Relaxed structures: GeSi2

A uniaxial stress strained GeSi2 along [010]. Positive strain is tensile. Indices refer to the conventional cell of the ordered crystal (Cm). On the cubic axes of the simpler crystal in which Si and Ge aren't told apart, [010] is of the type <110>. The atoms and the rest of the lattice relaxed, so that the only stress is the imposed one.

GeSi2 (Cm), relaxed in PBEsol:
{"group": "Cm", "cell": {"a": 20.223, "b": 3.895, "c": 6.739, "beta": 109.44}, "sites": [["Ge", "2a", 0.249, 0, 0.2484], ["Ge", "2a", 0.4157, 0.5, 0.2527], ["Ge", "2a", 0.4163, 0, 0.7461], ["Ge", "2a", 0.4606, 0, 0.1278], ["Si", "2a", 0.0836, 0, 0.7492], ["Si", "2a", 0.0857, 0.5, 0.2533], ["Si", "2a", 0.1234, 0, 0.1225], ["Si", "2a", 0.1254, 0.5, 0.6265], ["Si", "2a", 0.2496, 0.5, 0.75], ["Si", "2a", 0.2903, 0, 0.6268], ["Si", "2a", 0.2906, 0.5, 0.1207], ["Si", "2a", 0.4598, 0.5, 0.6261]]}

GeSi2 (Cm), -2% uniaxial strain along [010], relaxed in PBEsol:
12
Lattice="3.8169 -0.0001 0.0005 -0.0003 -6.7738 0.0182 -1.908 3.4119 -9.5746" pbc="T T T"
Si 1.909 -1.097 -8.797
Ge 0 2.285 -8.822
Ge 0 -2.221 -7.953
Ge 1.909 1.118 -7.951
Si 0 -2.258 -5.551
Si 1.909 1.171 -5.567
Si 1.908 -3.383 -4.761
Ge 0 0.009 -4.758
Si 1.908 -3.382 -2.395
Si 0 0.019 -2.366
Si 0 -4.51 -1.582
Si 1.908 -1.137 -1.632

GeSi2 (Cm), -1% uniaxial strain along [010], relaxed in PBEsol:
12
Lattice="3.8559 -0.0001 0.0005 -0.0003 -6.7564 0.0086 -1.9274 3.3896 -9.5548" pbc="T T T"
Si 1.928 -1.11 -8.783
Ge 0.001 2.263 -8.803
Ge 0 -2.222 -7.946
Ge 1.928 1.108 -7.939
Si 1.928 1.157 -5.554
Si 0 -2.264 -5.543
Si 1.928 -3.378 -4.761
Ge 0 0.006 -4.753
Si 1.928 -3.38 -2.393
Si 0 0.013 -2.36
Si 0 -4.498 -1.589
Si 1.928 -1.134 -1.633

GeSi2 (Cm), +1% uniaxial strain along [010], relaxed in PBEsol:
{"group": "Cm", "cell": {"a": 20.17, "b": 3.934, "c": 6.721, "beta": 109.26}, "sites": [["Ge", "2a", 0.2491, 0, 0.248], ["Ge", "2a", 0.4159, 0.5, 0.2523], ["Ge", "2a", 0.4165, 0, 0.7457], ["Ge", "2a", 0.4604, 0, 0.1281], ["Si", "2a", 0.0837, 0, 0.7489], ["Si", "2a", 0.0858, 0.5, 0.253], ["Si", "2a", 0.1233, 0, 0.1229], ["Si", "2a", 0.1253, 0.5, 0.6269], ["Si", "2a", 0.2497, 0.5, 0.7497], ["Si", "2a", 0.2901, 0, 0.6271], ["Si", "2a", 0.2905, 0.5, 0.121], ["Si", "2a", 0.4597, 0.5, 0.6265]]}

GeSi2 (Cm), +2% uniaxial strain along [010], relaxed in PBEsol:
{"group": "Cm", "cell": {"a": 20.116, "b": 3.973, "c": 6.703, "beta": 109.08}, "sites": [["Ge", "2a", 0.2492, 0, 0.2476], ["Ge", "2a", 0.416, 0.5, 0.2519], ["Ge", "2a", 0.4166, 0, 0.7453], ["Ge", "2a", 0.4603, 0, 0.1285], ["Si", "2a", 0.0838, 0, 0.7487], ["Si", "2a", 0.0859, 0.5, 0.2527], ["Si", "2a", 0.1232, 0, 0.1232], ["Si", "2a", 0.1252, 0.5, 0.6272], ["Si", "2a", 0.2498, 0.5, 0.7493], ["Si", "2a", 0.29, 0, 0.6275], ["Si", "2a", 0.2904, 0.5, 0.1213], ["Si", "2a", 0.4596, 0.5, 0.6268]]}

GeSi2 (Cm), +2% uniaxial strain along [010], other dimensions held, relaxed in PBEsol:
12
Lattice="3.9727 -0.0003 0.001 0.0001 -6.7357 -0.0032 -1.987 3.3627 -9.5371" pbc="T T T"
Si 1.986 -1.13 -8.769
Ge 0 2.23 -8.78
Ge -0.001 -2.219 -7.948
Ge 1.986 1.1 -7.934
Si 0 -2.276 -5.534
Si 1.986 1.136 -5.539
Si 1.986 -3.368 -4.765
Ge 0 0.008 -4.754
Si 1.986 -3.382 -2.39
Si 0 -0.001 -2.351
Si 0 -4.48 -1.6
Si 1.986 -1.125 -1.637
